Relaxed structures: TaW4Si10

The amount of Ge in TaW4Si10 was varied, by putting it in place of one Si atom (site 5 of 5) in cells of 30 and 15 atoms. In each cell the atoms and the lattice relaxed.

TaW4Si10 (I4/mmm), relaxed in r2SCAN (our DFT code):
{"group": "I4/mmm", "cell": {"a": 3.22, "c": 39.4}, "sites": [["Si", "4e", 0, 0, 0.0682], ["Si", "4e", 0, 0, 0.134], ["Si", "4e", 0, 0, 0.2668], ["Si", "4e", 0, 0, 0.3323], ["Si", "4e", 0, 0, 0.4654], ["Ta", "2a", 0, 0, 0], ["W", "4e", 0, 0, 0.2005], ["W", "4e", 0, 0, 0.3984]]}

TaW4Si10 (I4/mmm), relaxed in PBEsol (our DFT code):
{"group": "I4/mmm", "cell": {"a": 3.21, "c": 39.452}, "sites": [["Si", "4e", 0, 0, 0.068], ["Si", "4e", 0, 0, 0.134], ["Si", "4e", 0, 0, 0.2667], ["Si", "4e", 0, 0, 0.3325], ["Si", "4e", 0, 0, 0.4654], ["Ta", "2a", 0, 0, 0], ["W", "4e", 0, 0, 0.2005], ["W", "4e", 0, 0, 0.3984]]}

TaW4Si10 (I4/mmm), relaxed in LDA (VASP):
{"group": "I4/mmm", "cell": {"a": 3.2, "c": 39.329}, "sites": [["Si", "4e", 0, 0, 0.068], ["Si", "4e", 0, 0, 0.134], ["Si", "4e", 0, 0, 0.2668], ["Si", "4e", 0, 0, 0.3324], ["Si", "4e", 0, 0, 0.4655], ["Ta", "2a", 0, 0, 0], ["W", "4e", 0, 0, 0.2005], ["W", "4e", 0, 0, 0.3984]]}

TaW4Si10 (I4/mmm), relaxed in r2SCAN+SOC (our DFT code):
{"group": "I4/mmm", "cell": {"a": 3.22, "c": 39.378}, "sites": [["Si", "4e", 0, 0, 0.0681], ["Si", "4e", 0, 0, 0.134], ["Si", "4e", 0, 0, 0.2668], ["Si", "4e", 0, 0, 0.3323], ["Si", "4e", 0, 0, 0.4654], ["Ta", "2a", 0, 0, 0], ["W", "4e", 0, 0, 0.2005], ["W", "4e", 0, 0, 0.3984]]}

TaW4Si10 (I4/mmm), relaxed in HSE06 (our DFT code):
{"group": "I4/mmm", "cell": {"a": 3.214, "c": 39.397}, "sites": [["Si", "4e", 0, 0, 0.0684], ["Si", "4e", 0, 0, 0.1341], ["Si", "4e", 0, 0, 0.2669], ["Si", "4e", 0, 0, 0.3322], ["Si", "4e", 0, 0, 0.4653], ["Ta", "2a", 0, 0, 0], ["W", "4e", 0, 0, 0.2006], ["W", "4e", 0, 0, 0.3983]]}

TaW4Si10 (I4/mmm), relaxed in HISS (our DFT code):
{"group": "I4/mmm", "cell": {"a": 3.201, "c": 39.214}, "sites": [["Si", "4e", 0, 0, 0.0685], ["Si", "4e", 0, 0, 0.1341], ["Si", "4e", 0, 0, 0.2669], ["Si", "4e", 0, 0, 0.3321], ["Si", "4e", 0, 0, 0.4652], ["Ta", "2a", 0, 0, 0], ["W", "4e", 0, 0, 0.2006], ["W", "4e", 0, 0, 0.3983]]}

Ge substituting for Si (site 5 of 5) in TaW4Si10 (I4/mmm), 5% Ge, relaxed in r2SCAN (our DFT code):
30
Lattice="-3.2258 3.2258 0 -3.2258 -3.2258 0 1.6129 1.6129 19.7408" pbc="T T T"
Ta -3.226 0 0.024
Ta 0 0 0.024
Si -1.613 -1.613 1.399
Si -1.613 1.613 1.375
Si -3.226 0 2.71
Si 0 0 2.71
W -1.613 -1.613 4.025
W -1.613 1.613 4.022
Si -3.226 0 5.302
Si 0 0 5.302
Si -1.613 -1.613 6.63
Si -1.613 1.613 6.628
W -3.226 0 7.919
W 0 0 7.919
Si -1.613 -1.613 9.203
Si -1.613 1.613 9.203
Si -3.226 0 10.531
Si 0 0 10.53
W -1.613 -1.613 11.815
W -1.613 1.613 11.815
Si -3.226 0 13.107
Si 0 0 13.104
Si -1.613 -1.613 14.43
Si -1.613 1.613 14.43
W -3.226 0 15.721
W 0 0 15.695
Si -1.613 -1.613 17.016
Si -1.613 1.613 17.016
Si -3.226 0 18.39
Ge 0 0 18.377

Ge substituting for Si (site 5 of 5) in TaW4Si10 (I4/mmm), 5% Ge, relaxed in PBEsol (our DFT code):
30
Lattice="-3.2155 3.2155 0 -3.2155 -3.2155 0 1.6078 1.6078 19.7644" pbc="T T T"
Ta -3.216 0 0.024
Ta 0 0 0.024
Si -1.608 -1.608 1.397
Si -1.608 1.608 1.376
Si -3.216 0 2.706
Si 0 0 2.706
W -1.608 -1.608 4.027
W -1.608 1.608 4.025
Si -3.216 0 5.308
Si 0 0 5.308
Si -1.608 -1.608 6.633
Si -1.608 1.608 6.631
W -3.216 0 7.928
W 0 0 7.928
Si -1.608 -1.608 9.217
Si -1.608 1.608 9.217
Si -3.216 0 10.541
Si 0 0 10.54
W -1.608 -1.608 11.83
W -1.608 1.608 11.83
Si -3.216 0 13.127
Si 0 0 13.125
Si -1.608 -1.608 14.447
Si -1.608 1.608 14.447
W -3.216 0 15.741
W 0 0 15.716
Si -1.608 -1.608 17.044
Si -1.608 1.608 17.044
Si -3.216 0 18.411
Ge 0 0 18.401

Ge substituting for Si (site 5 of 5) in TaW4Si10 (I4/mmm), 5% Ge, relaxed in HSE06 (our DFT code):
30
Lattice="-3.2202 3.2202 0 -3.2203 -3.2203 0 1.6102 1.6102 19.7343" pbc="T T T"
Ta -3.22 0 0.025
Ta 0 0 0.025
Si -1.61 -1.61 1.395
Si -1.61 1.61 1.374
Si -3.22 0 2.714
Si 0 0 2.714
W -1.61 -1.61 4.024
W -1.61 1.61 4.022
Si -3.22 0 5.3
Si 0 0 5.3
Si -1.61 -1.61 6.631
Si -1.61 1.61 6.63
W -3.22 0 7.917
W 0 0 7.917
Si -1.61 -1.61 9.198
Si -1.61 1.61 9.198
Si -3.22 0 10.53
Si 0 0 10.529
W -1.61 -1.61 11.811
W -1.61 1.61 11.811
Si -3.22 0 13.099
Si 0 0 13.096
Si -1.61 -1.61 14.425
Si -1.61 1.61 14.425
W -3.22 0 15.714
W 0 0 15.689
Si -1.61 -1.61 17.007
Si -1.61 1.61 17.007
Si -3.22 0 18.384
Ge 0 0 18.371

Ge substituting for Si (site 5 of 5) in TaW4Si10 (I4/mmm), 10% Ge, relaxed in r2SCAN (our DFT code):
15
Lattice="0 -3.2298 0 -3.2298 0 0 1.6149 -1.6149 -19.8028" pbc="T T T"
Ta -1.615 -1.615 -19.749
Si 0 -3.23 -18.379
Si -1.615 -1.615 -17.06
W 0 -3.23 -15.75
Si -1.615 -1.615 -14.472
Si 0 -3.23 -13.144
W -1.615 -1.615 -11.856
Si 0 -3.23 -10.572
Si -1.615 -1.615 -9.246
W 0 -3.23 -7.961
Si -1.615 -1.615 -6.672
Si 0 -3.23 -5.351
W -1.615 -1.615 -4.071
Si 0 -3.23 -2.775
Ge -1.615 -1.615 -1.363

Ge substituting for Si (site 5 of 5) in TaW4Si10 (I4/mmm), 10% Ge, relaxed in PBEsol (our DFT code):
15
Lattice="0 -3.2194 0 -3.2194 0 0 1.6097 -1.6097 -19.8206" pbc="T T T"
Ta -1.61 -1.61 -19.769
Si 0 -3.219 -18.401
Si -1.61 -1.61 -17.086
W 0 -3.219 -15.767
Si -1.61 -1.61 -14.487
Si 0 -3.219 -13.163
W -1.61 -1.61 -11.867
Si 0 -3.219 -10.579
Si -1.61 -1.61 -9.256
W 0 -3.219 -7.967
Si -1.61 -1.61 -6.671
Si 0 -3.219 -5.353
W -1.61 -1.61 -4.072
Si 0 -3.219 -2.765
Ge -1.61 -1.61 -1.363

Ge substituting for Si (site 5 of 5) in TaW4Si10 (I4/mmm), 10% Ge, relaxed in LDA (VASP):
15
Lattice="0 -3.2093 0 -3.2093 0 0 1.6046 -1.6046 -19.7618" pbc="T T T"
Ta -1.605 -1.605 -19.708
Si 0 -3.209 -18.346
Si -1.605 -1.605 -17.032
W 0 -3.209 -15.72
Si -1.605 -1.605 -14.444
Si 0 -3.209 -13.122
W -1.605 -1.605 -11.832
Si 0 -3.209 -10.549
Si -1.605 -1.605 -9.228
W 0 -3.209 -7.943
Si -1.605 -1.605 -6.654
Si 0 -3.209 -5.338
W -1.605 -1.605 -4.061
Si 0 -3.209 -2.762
Ge -1.605 -1.605 -1.357

Ge substituting for Si (site 5 of 5) in TaW4Si10 (I4/mmm), 10% Ge, relaxed in r2SCAN+SOC (our DFT code):
15
Lattice="0 -3.2298 0 -3.2298 0 0 1.6149 -1.6149 -19.7923" pbc="T T T"
Ta -1.615 -1.615 -19.738
Si 0 -3.23 -18.37
Si -1.615 -1.615 -17.053
W 0 -3.23 -15.742
Si -1.615 -1.615 -14.464
Si 0 -3.23 -13.138
W -1.615 -1.615 -11.849
Si 0 -3.23 -10.566
Si -1.615 -1.615 -9.241
W 0 -3.23 -7.957
Si -1.615 -1.615 -6.669
Si 0 -3.23 -5.349
W -1.615 -1.615 -4.069
Si 0 -3.23 -2.772
Ge -1.615 -1.615 -1.362

Ge substituting for Si (site 5 of 5) in TaW4Si10 (I4/mmm), 10% Ge, relaxed in HSE06 (our DFT code):
15
Lattice="0 -3.2238 0 -3.2238 0 0 1.6119 -1.6119 -19.7978" pbc="T T T"
Ta -1.612 -1.612 -19.744
Si 0 -3.224 -18.375
Si -1.612 -1.612 -17.048
W 0 -3.224 -15.745
Si -1.612 -1.612 -14.467
Si 0 -3.224 -13.137
W -1.612 -1.612 -11.852
Si 0 -3.224 -10.571
Si -1.612 -1.612 -9.241
W 0 -3.224 -7.959
Si -1.612 -1.612 -6.675
Si 0 -3.224 -5.35
W -1.612 -1.612 -4.071
Si 0 -3.224 -2.78
Ge -1.612 -1.612 -1.367

Ge substituting for Si (site 5 of 5) in TaW4Si10 (I4/mmm), 10% Ge, relaxed in HISS (our DFT code):
15
Lattice="0 -3.2105 0 -3.2105 0 0 1.6053 -1.6053 -19.7029" pbc="T T T"
Ta -1.605 -1.605 -19.652
Si 0 -3.211 -18.285
Si -1.605 -1.605 -16.964
W 0 -3.211 -15.669
Si -1.605 -1.605 -14.397
Si 0 -3.211 -13.073
W -1.605 -1.605 -11.795
Si 0 -3.211 -10.521
Si -1.605 -1.605 -9.196
W 0 -3.211 -7.921
Si -1.605 -1.605 -6.643
Si 0 -3.211 -5.325
W -1.605 -1.605 -4.051
Si 0 -3.211 -2.767
Ge -1.605 -1.605 -1.364
